Relaxed structures: Mg4ZnS2Se3

Biaxial strain was applied to Mg4ZnS2Se3 in the (001) plane. Positive strain is tensile. Indices refer to the conventional cell of the ordered crystal (Imm2). The atoms and the rest of the lattice relaxed, so that the only stress is the imposed one.

Mg4ZnS2Se3 (Imm2), relaxed in r2SCAN+D4:
{"group": "Imm2", "cell": {"a": 4.071, "b": 20.367, "c": 5.75}, "sites": [["Mg", "4d", 0, 0.1939, 0.9931], ["Mg", "4d", 0, 0.4026, 0.0133], ["S", "4d", 0, 0.0945, 0.7526], ["Se", "2b", 0, 0.5, 0.7307], ["Se", "4d", 0, 0.3005, 0.757], ["Zn", "2a", 0, 0, 0.9875]]}

Mg4ZnS2Se3 (Imm2), -1.5% biaxial strain in the (001) plane, relaxed in r2SCAN:
{"group": "Imm2", "cell": {"a": 4.023, "b": 20.128, "c": 5.884}, "sites": [["Mg", "4d", 0, 0.1938, 0.9937], ["Mg", "4d", 0, 0.4025, 0.0127], ["S", "4d", 0, 0.0945, 0.7527], ["Se", "2b", 0, 0.5, 0.7308], ["Se", "4d", 0, 0.3003, 0.7566], ["Zn", "2a", 0, 0, 0.9877]]}

Mg4ZnS2Se3 (Imm2), -1.5% biaxial strain in the (001) plane, relaxed in PBEsol:
{"group": "Imm2", "cell": {"a": 4.011, "b": 20.081, "c": 5.872}, "sites": [["Mg", "4d", 0, 0.1933, 0.0063], ["Mg", "4d", 0, 0.4027, 0.9874], ["S", "4d", 0, 0.0939, 0.2469], ["Se", "2b", 0, 0.5, 0.2717], ["Se", "4d", 0, 0.3002, 0.2423], ["Zn", "2a", 0, 0, 0.0126]]}

Mg4ZnS2Se3 (Imm2), -1.5% biaxial strain in the (001) plane, relaxed in r2SCAN+D4:
{"group": "Imm2", "cell": {"a": 4.01, "b": 20.061, "c": 5.865}, "sites": [["Mg", "4d", 0, 0.1937, 0.9936], ["Mg", "4d", 0, 0.4025, 0.0127], ["S", "4d", 0, 0.0945, 0.7526], ["Se", "2b", 0, 0.5, 0.731], ["Se", "4d", 0, 0.3003, 0.7567], ["Zn", "2a", 0, 0, 0.9878]]}

Mg4ZnS2Se3 (Imm2), -0.75% biaxial strain in the (001) plane, relaxed in r2SCAN:
{"group": "Imm2", "cell": {"a": 4.054, "b": 20.281, "c": 5.828}, "sites": [["Mg", "4d", 0, 0.1938, 0.9935], ["Mg", "4d", 0, 0.4026, 0.0129], ["S", "4d", 0, 0.0945, 0.7527], ["Se", "2b", 0, 0.5, 0.7307], ["Se", "4d", 0, 0.3004, 0.7568], ["Zn", "2a", 0, 0, 0.9875]]}

Mg4ZnS2Se3 (Imm2), -0.75% biaxial strain in the (001) plane, relaxed in PBEsol:
{"group": "Imm2", "cell": {"a": 4.042, "b": 20.234, "c": 5.814}, "sites": [["Mg", "4d", 0, 0.1933, 0.9934], ["Mg", "4d", 0, 0.4028, 0.0129], ["S", "4d", 0, 0.0939, 0.7531], ["Se", "2b", 0, 0.5, 0.7282], ["Se", "4d", 0, 0.3003, 0.7579], ["Zn", "2a", 0, 0, 0.9873]]}

Mg4ZnS2Se3 (Imm2), -0.75% biaxial strain in the (001) plane, relaxed in r2SCAN+D4:
{"group": "Imm2", "cell": {"a": 4.04, "b": 20.214, "c": 5.808}, "sites": [["Mg", "4d", 0, 0.1938, 0.9934], ["Mg", "4d", 0, 0.4026, 0.013], ["S", "4d", 0, 0.0945, 0.7526], ["Se", "2b", 0, 0.5, 0.7308], ["Se", "4d", 0, 0.3004, 0.7568], ["Zn", "2a", 0, 0, 0.9877]]}

Mg4ZnS2Se3 (Imm2), +0.75% biaxial strain in the (001) plane, relaxed in r2SCAN:
{"group": "Imm2", "cell": {"a": 4.115, "b": 20.587, "c": 5.711}, "sites": [["Mg", "4d", 0, 0.1939, 0.9931], ["Mg", "4d", 0, 0.4027, 0.0135], ["S", "4d", 0, 0.0945, 0.7527], ["Se", "2b", 0, 0.5, 0.7304], ["Se", "4d", 0, 0.3006, 0.757], ["Zn", "2a", 0, 0, 0.9871]]}

Mg4ZnS2Se3 (Imm2), +0.75% biaxial strain in the (001) plane, relaxed in PBEsol:
{"group": "Imm2", "cell": {"a": 4.103, "b": 20.54, "c": 5.693}, "sites": [["Mg", "4d", 0, 0.1935, 0.9929], ["Mg", "4d", 0, 0.403, 0.0135], ["S", "4d", 0, 0.0939, 0.7531], ["Se", "2b", 0, 0.5, 0.7278], ["Se", "4d", 0, 0.3005, 0.7582], ["Zn", "2a", 0, 0, 0.9868]]}

Mg4ZnS2Se3 (Imm2), +0.75% biaxial strain in the (001) plane, relaxed in r2SCAN+D4:
{"group": "Imm2", "cell": {"a": 4.101, "b": 20.52, "c": 5.69}, "sites": [["Mg", "4d", 0, 0.1939, 0.9929], ["Mg", "4d", 0, 0.4027, 0.0136], ["S", "4d", 0, 0.0945, 0.7525], ["Se", "2b", 0, 0.5, 0.7305], ["Se", "4d", 0, 0.3006, 0.7571], ["Zn", "2a", 0, 0, 0.9873]]}

Mg4ZnS2Se3 (Imm2), +1.5% biaxial strain in the (001) plane, relaxed in r2SCAN:
{"group": "Imm2", "cell": {"a": 4.146, "b": 20.741, "c": 5.65}, "sites": [["Mg", "4d", 0, 0.194, 0.0071], ["Mg", "4d", 0, 0.4028, 0.9862], ["S", "4d", 0, 0.0945, 0.2474], ["Se", "2b", 0, 0.5, 0.2698], ["Se", "4d", 0, 0.3007, 0.2428], ["Zn", "2a", 0, 0, 0.0132]]}

Mg4ZnS2Se3 (Imm2), +1.5% biaxial strain in the (001) plane, relaxed in PBEsol:
{"group": "Imm2", "cell": {"a": 4.133, "b": 20.693, "c": 5.63}, "sites": [["Mg", "4d", 0, 0.1935, 0.9926], ["Mg", "4d", 0, 0.4031, 0.0139], ["S", "4d", 0, 0.0939, 0.753], ["Se", "2b", 0, 0.5, 0.7276], ["Se", "4d", 0, 0.3006, 0.7584], ["Zn", "2a", 0, 0, 0.9865]]}

Mg4ZnS2Se3 (Imm2), +1.5% biaxial strain in the (001) plane, relaxed in r2SCAN+D4:
{"group": "Imm2", "cell": {"a": 4.132, "b": 20.672, "c": 5.628}, "sites": [["Mg", "4d", 0, 0.194, 0.9927], ["Mg", "4d", 0, 0.4028, 0.0139], ["S", "4d", 0, 0.0945, 0.7525], ["Se", "2b", 0, 0.5, 0.7304], ["Se", "4d", 0, 0.3007, 0.7573], ["Zn", "2a", 0, 0, 0.987]]}

Mg4ZnS2Se3 (Imm2), +1.5% biaxial strain in the (001) plane, other dimensions held, relaxed in r2SCAN:
{"group": "Imm2", "cell": {"a": 4.146, "b": 20.741, "c": 5.77}, "sites": [["Mg", "4d", 0, 0.194, 0.9935], ["Mg", "4d", 0, 0.4028, 0.0133], ["S", "4d", 0, 0.0945, 0.753], ["Se", "2b", 0, 0.5, 0.7301], ["Se", "4d", 0, 0.3006, 0.7569], ["Zn", "2a", 0, 0, 0.9865]]}

Mg4ZnS2Se3 (Imm2), +1.5% biaxial strain in the (001) plane, other dimensions held, relaxed in PBEsol:
{"group": "Imm2", "cell": {"a": 4.133, "b": 20.693, "c": 5.755}, "sites": [["Mg", "4d", 0, 0.1935, 0.9933], ["Mg", "4d", 0, 0.4031, 0.0134], ["S", "4d", 0, 0.0939, 0.7534], ["Se", "2b", 0, 0.5, 0.7274], ["Se", "4d", 0, 0.3006, 0.758], ["Zn", "2a", 0, 0, 0.9862]]}

Mg4ZnS2Se3 (Imm2), +1.5% biaxial strain in the (001) plane, other dimensions held, relaxed in r2SCAN+D4:
{"group": "Imm2", "cell": {"a": 4.132, "b": 20.672, "c": 5.75}, "sites": [["Mg", "4d", 0, 0.194, 0.9933], ["Mg", "4d", 0, 0.4028, 0.0134], ["S", "4d", 0, 0.0945, 0.7528], ["Se", "2b", 0, 0.5, 0.7302], ["Se", "4d", 0, 0.3006, 0.757], ["Zn", "2a", 0, 0, 0.9867]]}
